Relaxed structures: BaGaTaO5

Films of BaGaTaO5 were cut with (010) or (110) faces. Each has the bulk's composition, and bare surfaces. Indices refer to the conventional cell of the ordered crystal (C2/c). The in-plane lattice was held at the bulk's, and all atoms relaxed.

BaGaTaO5 (C2/c), relaxed in PBEsol:
{"group": "C2/c", "cell": {"a": 7.07, "b": 9.416, "c": 7.553, "beta": 114.04}, "sites": [["Ba", "4e", 0, 0.3307, 0.75], ["Ga", "4e", 0, 0.3111, 0.25], ["O", "4e", 0, 0.0547, 0.75], ["O", "8f", 0.0895, 0.1978, 0.098], ["O", "8f", 0.207, 0.4343, 0.4066], ["Ta", "4a", 0, 0, 0]]}

The (010) surface of BaGaTaO5 (C2/c), 9.4 Å film, relaxed in HSE06:
32
Lattice="7.5695 -0.0349 0 -2.9163 6.4911 0 0 0 21.4331" pbc="T T F"
O 2.058 2.416 6.504
O -1.19 4.057 6.504
Ba 1.892 -0.009 6.678
Ga 5.677 -0.026 7.066
O 6.617 1.304 7.444
O 1.821 5.134 7.444
O 4.219 3.219 7.927
Ta 2.324 2.999 8.186
Ta -1.456 3.475 8.186
O 0.434 3.237 8.755
O 2.447 1.239 8.95
O -1.579 5.235 8.95
Ba 5.677 -0.026 10.189
O 5.653 2.635 10.192
O 2.785 3.804 10.192
Ga 1.892 -0.009 10.266
O 0.459 0.576 11.241
Ba 0.434 3.237 11.244
Ga 4.219 3.219 11.167
O 0.41 5.898 11.241
O 3.664 1.972 12.483
O 4.774 4.467 12.483
O 5.677 -0.026 12.678
Ta 3.787 0.212 13.247
Ta 4.651 6.227 13.247
O 1.892 -0.009 13.506
O -0.506 1.906 13.989
O 1.374 4.567 13.989
Ga 0.434 3.237 14.367
Ba 4.219 3.219 14.755
O 4.053 0.794 14.929
O 4.385 5.644 14.929

The (010) surface of BaGaTaO5 (C2/c), 9.4 Å film, relaxed in PBEsol:
32
Lattice="7.5532 -0.0001 0 -2.8803 6.4567 0 0 0 21.4331" pbc="T T F"
O 2.053 2.416 6.505
O -1.157 4.04 6.505
Ba 1.888 0 6.707
Ga 5.665 0 7.102
O 6.643 1.322 7.479
O 1.807 5.135 7.479
O 4.225 3.228 7.922
Ta 2.335 3.004 8.193
Ta -1.439 3.453 8.193
O 0.448 3.228 8.77
O 2.47 1.238 8.952
O -1.574 5.219 8.952
Ba 5.665 0 10.187
O 5.665 2.639 10.193
O 2.784 3.818 10.193
Ga 1.888 0 10.272
O 0.448 0.59 11.24
Ba 0.448 3.228 11.246
Ga 4.225 3.228 11.161
O 0.449 5.867 11.24
O 3.643 1.99 12.481
O 4.806 4.466 12.481
O 5.665 0 12.663
Ta 3.778 0.225 13.241
Ta 4.671 6.232 13.241
O 1.888 0 13.511
O -0.53 1.906 13.954
O 1.426 4.55 13.954
Ga 0.448 3.228 14.331
Ba 4.225 3.228 14.726
O 4.06 0.812 14.928
O 4.389 5.645 14.928

The (010) surface of BaGaTaO5 (C2/c), 9.4 Å film, relaxed in r2SCAN:
32
Lattice="7.5554 0.0077 0 -2.8745 6.4723 0 0 0 21.4331" pbc="T T F"
O 2.053 2.443 6.503
O -1.15 4.033 6.503
Ba 1.889 0.002 6.656
Ga 5.667 0.006 7.064
O 6.643 1.315 7.458
O 1.816 5.169 7.458
O 4.229 3.242 7.914
Ta 2.339 3.006 8.193
Ta -1.435 3.47 8.193
O 0.452 3.238 8.768
O 2.478 1.241 8.949
O -1.574 5.235 8.949
Ba 5.667 0.006 10.158
O 5.659 2.662 10.193
O 2.8 3.822 10.193
Ga 1.889 0.002 10.259
O 0.46 0.582 11.24
Ga 4.229 3.242 11.174
O 0.444 5.895 11.24
Ba 0.452 3.238 11.275
O 3.641 2.003 12.484
O 4.818 4.481 12.484
O 5.667 0.006 12.665
Ta 3.78 0.238 13.24
Ta 4.679 6.246 13.24
O 1.889 0.002 13.52
O -0.525 1.929 13.976
O 1.428 4.548 13.976
Ga 0.452 3.238 14.369
Ba 4.229 3.242 14.777
O 4.065 0.801 14.93
O 4.394 5.683 14.93

The (110) surface of BaGaTaO5 (C2/c), 10.7 Å film, relaxed in HSE06:
32
Lattice="7.5696 -0.0197 0 -1.4582 5.731 0 0 0 22.1445" pbc="T T F"
O 5.184 2.72 6.62
Ba 5.489 5.194 6.624
O 1.689 0.977 6.74
O 0.969 3.863 7.131
Ga 1.34 5.588 7.689
O 4.581 0.204 7.872
Ta 1.275 2.307 8.11
O 7.044 1.543 8.232
Ta 5.122 2.123 8.333
O 3.173 2.54 8.553
O 5.625 3.951 9.004
O 1.851 0.189 9.307
O 0.939 3.194 9.853
Ga -0.462 4.409 10.03
Ba 3.339 4.657 10.314
O 5.213 1.5 10.378
Ba 0.975 1.523 11.83
O -0.899 4.681 11.766
Ga 4.775 1.772 12.114
O 3.375 2.986 12.291
O 3.92 0.261 12.837
O 6.258 2.21 13.14
O 1.14 3.641 13.592
Ta -0.809 4.058 13.811
O 4.839 4.618 13.912
Ta 3.038 3.873 14.035
O 1.191 0.246 14.272
Ga 2.973 0.593 14.456
O 3.345 2.318 15.014
O 2.625 5.204 15.404
Ba 6.394 0.967 15.52
O -0.871 3.461 15.525

The (110) surface of BaGaTaO5 (C2/c), 10.7 Å film, relaxed in PBEsol:
32
Lattice="7.5532 -0.0001 0 -1.4402 5.7086 0 0 0 22.1445" pbc="T T F"
O 5.239 2.717 6.621
O 1.719 0.98 6.746
Ba 5.56 5.177 6.664
O 0.96 3.853 7.142
Ga 1.39 5.568 7.706
O 4.62 0.193 7.881
Ta 1.309 2.3 8.133
O 7.072 1.533 8.279
Ta 5.155 2.118 8.344
O 3.211 2.549 8.552
O 5.651 3.962 9
O 1.89 0.226 9.336
O 0.995 3.209 9.877
Ga -0.423 4.412 10.035
Ba 3.382 4.641 10.315
O 5.236 1.501 10.382
Ba 0.939 1.531 11.83
O -0.915 4.671 11.762
Ga 4.744 1.76 12.109
O 3.325 2.962 12.267
O 3.871 0.237 12.809
O 6.223 2.21 13.144
O 1.109 3.622 13.593
Ta -0.835 4.054 13.8
O 4.802 4.638 13.865
Ta 3.011 3.871 14.012
O 1.14 0.27 14.264
Ga 2.93 0.604 14.439
O 3.36 2.319 15.003
O 2.601 5.192 15.399
Ba 6.314 0.995 15.481
O 6.634 3.454 15.524

The (110) surface of BaGaTaO5 (C2/c), 10.7 Å film, relaxed in r2SCAN:
32
Lattice="7.5554 0.0044 0 -1.4372 5.7299 0 0 0 22.1445" pbc="T T F"
O 5.259 2.7 6.603
Ba 5.573 5.204 6.613
O 1.756 0.993 6.746
O 0.995 3.879 7.132
Ga 1.41 5.593 7.709
O 4.631 0.204 7.888
Ta 1.334 2.324 8.117
O 7.101 1.546 8.27
Ta 5.181 2.132 8.331
O 3.234 2.566 8.546
O 5.692 3.973 8.971
O 1.904 0.212 9.328
O 1.008 3.229 9.856
Ga -0.405 4.426 10.026
Ba 3.432 4.666 10.337
O 5.259 1.539 10.401
O -0.934 4.659 11.744
Ba 0.893 1.532 11.807
Ga 4.731 1.772 12.119
O 3.317 2.969 12.289
O 3.859 0.256 12.816
O 6.188 2.23 13.174
O 1.091 3.633 13.599
Ta -0.856 4.066 13.814
O 4.78 4.656 13.874
Ta 2.991 3.874 14.028
O 1.132 0.264 14.257
Ga 2.915 0.606 14.435
O 3.331 2.319 15.013
O 2.569 5.205 15.399
Ba 6.308 0.998 15.532
O 6.622 3.502 15.541
